Relaxed structures: C2H6Cd

In C2H6Cd, every Cd atom was replaced by Mg, Zn or Hg. Each began in the structure of C2H6Cd, and the atoms and the lattice relaxed within its symmetry.

C2H6Cd (P21/c), relaxed in HSE06+D3 (VASP):
{"group": "P2_1/c", "cell": {"a": 7.354, "b": 7.695, "c": 7.891, "beta": 119.16}, "sites": [["C", "4e", 0.0567, 0.072, 0.7955], ["C", "4e", 0.4701, 0.6806, 0.1653], ["Cd", "4e", 0.2603, 0.6253, 0.4808], ["H", "4e", 0.0765, 0.1911, 0.8781], ["H", "4e", 0.0909, 0.1003, 0.6782], ["H", "4e", 0.1043, 0.5273, 0.7681], ["H", "4e", 0.3832, 0.5644, 0.1621], ["H", "4e", 0.4204, 0.1449, 0.3849], ["H", "4e", 0.4416, 0.2285, 0.1861]]}

C2H6Cd (P21/c), relaxed in r2SCAN+D3(BJ) (our DFT code):
{"group": "P2_1/c", "cell": {"a": 7.043, "b": 7.523, "c": 7.623, "beta": 117.37}, "sites": [["C", "4e", 0.0504, 0.0856, 0.7934], ["C", "4e", 0.4727, 0.6852, 0.1624], ["Cd", "4e", 0.2612, 0.6148, 0.4786], ["H", "4e", 0.0679, 0.2074, 0.8773], ["H", "4e", 0.0854, 0.1157, 0.671], ["H", "4e", 0.1141, 0.5379, 0.7677], ["H", "4e", 0.3798, 0.5696, 0.1637], ["H", "4e", 0.4185, 0.1437, 0.3953], ["H", "4e", 0.4335, 0.234, 0.1873]]}

C2H6Mg (P21/c), relaxed in HSE06+D3 (VASP):
{"group": "P2_1/c", "cell": {"a": 6.76, "b": 7.456, "c": 6.525, "beta": 114.65}, "sites": [["C", "4e", 0.033, 0.0398, 0.773], ["C", "4e", 0.4536, 0.7095, 0.1879], ["H", "4e", 0.0646, 0.1025, 0.6385], ["H", "4e", 0.0954, 0.117, 0.9293], ["H", "4e", 0.1345, 0.0074, 0.2795], ["H", "4e", 0.4335, 0.1769, 0.7675], ["H", "4e", 0.4834, 0.1246, 0.1605], ["H", "4e", 0.4975, 0.6259, 0.0743], ["Mg", "4e", 0.2075, 0.715, 0.3396]]}

C2H6Zn (P21/c), relaxed in r2SCAN+D3(BJ) (our DFT code):
{"group": "P2_1/c", "cell": {"a": 6.897, "b": 7.107, "c": 7.858, "beta": 120.07}, "sites": [["C", "4e", 0.0614, 0.1033, 0.8176], ["C", "4e", 0.4338, 0.7047, 0.1567], ["H", "4e", 0.0749, 0.2312, 0.8999], ["H", "4e", 0.1083, 0.1395, 0.7078], ["H", "4e", 0.1138, 0.5583, 0.7612], ["H", "4e", 0.3261, 0.5906, 0.1539], ["H", "4e", 0.4532, 0.1466, 0.3893], ["H", "4e", 0.4656, 0.2455, 0.6922], ["Zn", "4e", 0.2498, 0.5959, 0.4865]]}

C2H6Hg (P21/c), relaxed in r2SCAN+D3(BJ) (our DFT code):
{"group": "P2_1/c", "cell": {"a": 7.174, "b": 7.696, "c": 7.684, "beta": 117.18}, "sites": [["C", "4e", 0.0578, 0.0671, 0.7946], ["C", "4e", 0.4881, 0.6888, 0.1472], ["H", "4e", 0.0745, 0.1861, 0.8775], ["H", "4e", 0.0828, 0.0977, 0.6681], ["H", "4e", 0.1008, 0.5167, 0.7568], ["H", "4e", 0.4021, 0.575, 0.156], ["H", "4e", 0.4114, 0.1493, 0.4175], ["H", "4e", 0.4141, 0.2378, 0.2058], ["Hg", "4e", 0.275, 0.6203, 0.4725]]}

C2H6Zn (P21/c), held on the lattice of C2H6Cd, relaxed in HSE06+D3 (VASP):
{"group": "P2_1/c", "cell": {"a": 7.32, "b": 7.605, "c": 8.017, "beta": 118.97}, "sites": [["C", "4e", 0.0652, 0.0717, 0.8115], ["C", "4e", 0.4387, 0.7118, 0.1454], ["H", "4e", 0.0821, 0.1931, 0.891], ["H", "4e", 0.0976, 0.5284, 0.7534], ["H", "4e", 0.0993, 0.1025, 0.6961], ["H", "4e", 0.3502, 0.598, 0.1503], ["H", "4e", 0.4541, 0.1657, 0.4038], ["H", "4e", 0.4681, 0.2374, 0.7099], ["Zn", "4e", 0.2504, 0.61, 0.4771]]}

C2H6Zn (P21/c), held on the lattice of C2H6Cd, relaxed in rVV10 (our DFT code):
{"group": "P2_1/c", "cell": {"a": 7.121, "b": 7.635, "c": 7.678, "beta": 117.19}, "sites": [["C", "4e", 0.0601, 0.0591, 0.8053], ["C", "4e", 0.4539, 0.7032, 0.1409], ["H", "4e", 0.0779, 0.1797, 0.8899], ["H", "4e", 0.0887, 0.0914, 0.6798], ["H", "4e", 0.1032, 0.5114, 0.7513], ["H", "4e", 0.3662, 0.5893, 0.1535], ["H", "4e", 0.4427, 0.1575, 0.4208], ["H", "4e", 0.4467, 0.2444, 0.712], ["Zn", "4e", 0.2564, 0.6201, 0.4718]]}

C2H6Zn (P21/c), held on the lattice of C2H6Cd, relaxed in r2SCAN+D3(BJ) (our DFT code):
{"group": "P2_1/c", "cell": {"a": 7.011, "b": 7.469, "c": 7.759, "beta": 117.77}, "sites": [["C", "4e", 0.055, 0.0796, 0.8078], ["C", "4e", 0.4423, 0.7167, 0.1417], ["H", "4e", 0.0724, 0.2033, 0.8893], ["H", "4e", 0.086, 0.1117, 0.6856], ["H", "4e", 0.1121, 0.5339, 0.7527], ["H", "4e", 0.348, 0.6068, 0.157], ["H", "4e", 0.4523, 0.2302, 0.7136], ["H", "4e", 0.4569, 0.1605, 0.4177], ["Zn", "4e", 0.2492, 0.6029, 0.4728]]}
